Relaxed structures: Nb3C2

One point defect at a time was put into Nb3C2: Nb vacancy; Nb interstitial; H interstitial. The perfect cell has 40 atoms. Its lattice was held, and the atoms relaxed.

A neutral Nb vacancy in Nb3C2 (R-3c), 40-atom cell, relaxed in r2SCAN:
{"group": "C2", "cell": {"a": 11.851, "b": 10.951, "c": 8.068, "beta": 96.16}, "sites": [["C", "4c", 0.09, 0.7482, 0.9057], ["C", "4c", 0.0902, 0.2511, 0.4103], ["C", "4c", 0.0907, 0.7506, 0.404], ["C", "4c", 0.0913, 0.2506, 0.9092], ["C", "4c", 0.1565, 0.4993, 0.5859], ["C", "4c", 0.1581, 0.9995, 0.59], ["C", "4c", 0.1591, 0.0008, 0.0889], ["C", "4c", 0.1592, 0.5009, 0.0931], ["Nb", "2a", 0, 0.4143, 0], ["Nb", "2a", 0, 0.9123, 0], ["Nb", "2b", 0, 0.0879, 0.5], ["Nb", "4c", 0.0803, 0.8249, 0.6569], ["Nb", "4c", 0.0813, 0.1701, 0.1633], ["Nb", "4c", 0.0828, 0.6714, 0.1625], ["Nb", "4c", 0.083, 0.3335, 0.6628], ["Nb", "4c", 0.1657, 0.9209, 0.3349], ["Nb", "4c", 0.1686, 0.0812, 0.8366], ["Nb", "4c", 0.1696, 0.5788, 0.8338], ["Nb", "4c", 0.1725, 0.4179, 0.3435], ["Nb", "4c", 0.2452, 0.6618, 0.5021], ["Nb", "4c", 0.2491, 0.8375, 0.9984]]}

A neutral Nb vacancy in Nb3C2 (R-3c), 40-atom cell, relaxed in PBEsol:
{"group": "C2", "cell": {"a": 11.779, "b": 10.866, "c": 8.013, "beta": 96.29}, "sites": [["C", "4c", 0.0898, 0.7484, 0.9071], ["C", "4c", 0.0899, 0.2506, 0.411], ["C", "4c", 0.09, 0.75, 0.4059], ["C", "4c", 0.0908, 0.2504, 0.9098], ["C", "4c", 0.1559, 0.5004, 0.5854], ["C", "4c", 0.1592, 0.9993, 0.5894], ["C", "4c", 0.1596, 0.0006, 0.0886], ["C", "4c", 0.1596, 0.5009, 0.0924], ["Nb", "2a", 0, 0.4137, 0], ["Nb", "2a", 0, 0.9121, 0], ["Nb", "2b", 0, 0.0877, 0.5], ["Nb", "4c", 0.0802, 0.8256, 0.6573], ["Nb", "4c", 0.0814, 0.1697, 0.1631], ["Nb", "4c", 0.0823, 0.6711, 0.1629], ["Nb", "4c", 0.0824, 0.3335, 0.6626], ["Nb", "4c", 0.1665, 0.9206, 0.3355], ["Nb", "4c", 0.1687, 0.0813, 0.8367], ["Nb", "4c", 0.1696, 0.579, 0.8343], ["Nb", "4c", 0.1715, 0.4183, 0.343], ["Nb", "4c", 0.246, 0.6619, 0.5018], ["Nb", "4c", 0.2493, 0.8377, 0.9985]]}

A neutral Nb interstitial in Nb3C2 (R-3c), 40-atom cell, relaxed in r2SCAN:
41
Lattice="5.4756 -3.1613 5.0117 -5.4756 -3.1613 5.0117 0 -6.3227 -5.0117" pbc="T T T"
C 0.083 -6.448 -2.57
Nb -1.773 -6.283 -1.283
Nb 0.864 -4.871 -1.305
Nb 0.448 -8.098 -0.722
C 2.673 -7.925 -0.222
C -2.685 -7.8 -0.201
C -0.003 -3.199 -0.19
C -0.056 -6.254 0.214
Nb 1.865 -3.534 0.937
Nb -3.76 -9.17 1.007
Nb 4.51 -7.894 1.207
Nb 1.867 -6.424 1.248
Nb -3.613 -6.281 1.225
Nb 1.903 -9.465 1.275
Nb -0.9 -4.668 1.273
Nb -0.835 -1.664 1.251
Nb -1.014 -7.834 1.365
C -0.012 -9.449 2.411
C 2.817 -4.817 2.396
C -2.746 -4.72 2.4
Nb 2.059 -1.624 2.488
C -2.791 -7.855 2.604
C 2.747 -7.902 2.592
C 0.149 -3.145 2.551
Nb 0.886 -10.974 3.715
Nb 3.64 -6.318 3.747
Nb 1.004 -4.758 3.719
Nb -4.501 -4.741 3.747
Nb -1.892 -3.19 3.733
Nb -1.757 -9.376 3.784
Nb 0.906 -7.928 3.766
Nb -1.847 -6.227 3.755
Nb 3.743 -3.266 3.784
C 0.022 -6.296 4.869
C 0.012 -9.474 5.129
C 2.762 -4.762 5.122
C -2.78 -4.701 5.202
Nb 1.793 -6.309 6.246
Nb -0.839 -4.716 6.234
Nb -0.825 -7.852 6.251
C 0.027 -6.293 7.592

A neutral Nb interstitial in Nb3C2 (R-3c), 40-atom cell, relaxed in PBEsol:
41
Lattice="5.4328 -3.1366 4.985 -5.4328 -3.1366 4.985 0 -6.2733 -4.985" pbc="T T T"
C 0.081 -6.401 -2.55
Nb -1.756 -6.226 -1.277
Nb 0.858 -4.833 -1.294
Nb 0.437 -8.032 -0.719
C 2.649 -7.866 -0.223
C -2.658 -7.737 -0.195
C -0.005 -3.175 -0.185
C -0.055 -6.199 0.211
Nb 1.843 -3.507 0.933
Nb -3.725 -9.095 1.005
Nb 4.474 -7.843 1.199
Nb 1.855 -6.371 1.239
Nb -3.583 -6.232 1.217
Nb -0.827 -1.65 1.234
Nb 1.888 -9.393 1.267
Nb -0.899 -4.624 1.266
Nb -1.01 -7.768 1.357
C -0.006 -9.37 2.4
C 2.795 -4.776 2.389
C -2.725 -4.683 2.397
C 0.145 -3.118 2.532
Nb 2.033 -1.611 2.481
C -2.77 -7.791 2.587
C 2.726 -7.841 2.566
Nb 0.887 -10.887 3.692
Nb 0.902 -7.865 3.744
Nb 3.606 -6.27 3.727
Nb -1.833 -6.179 3.738
Nb -4.465 -4.704 3.726
Nb 0.999 -4.718 3.703
Nb -1.872 -3.175 3.716
Nb -1.738 -9.302 3.767
Nb 3.715 -3.245 3.765
C 0.021 -6.247 4.852
C 0.016 -9.406 5.093
C 2.743 -4.726 5.089
C -2.766 -4.67 5.177
Nb -0.82 -7.792 6.217
Nb 1.778 -6.263 6.213
Nb -0.832 -4.681 6.201
C 0.03 -6.245 7.546

A neutral H interstitial in Nb3C2 (R-3c), 40-atom cell, relaxed in r2SCAN:
{"group": "R-3", "cell": {"a": 10.951, "c": 15.035}, "sites": [["C", "6c", 0, 0, 0.1613], ["C", "6c", 0, 0, 0.3419], ["C", "18f", 0.0002, 0.5, 0.6589], ["C", "18f", 0.0002, 0.4997, 0.8412], ["H", "3a", 0, 0, 0], ["Nb", "18f", 0.0002, 0.662, 0.75], ["Nb", "18f", 0.0004, 0.8379, 0.2505], ["Nb", "18f", 0.0042, 0.8329, 0.5832], ["Nb", "18f", 0.0046, 0.1707, 0.0832]]}

A neutral H interstitial in Nb3C2 (R-3c), 40-atom cell, relaxed in PBEsol:
{"group": "R-3", "cell": {"a": 10.866, "c": 14.955}, "sites": [["C", "6c", 0, 0, 0.1615], ["C", "6c", 0, 0, 0.3413], ["C", "18f", 0.0001, 0.4999, 0.6594], ["C", "18f", 0.0002, 0.4998, 0.8407], ["H", "3a", 0, 0, 0], ["Nb", "18f", 0.0002, 0.6619, 0.7501], ["Nb", "18f", 0.0004, 0.838, 0.2505], ["Nb", "18f", 0.0044, 0.833, 0.5832], ["Nb", "18f", 0.0047, 0.1708, 0.0831]]}
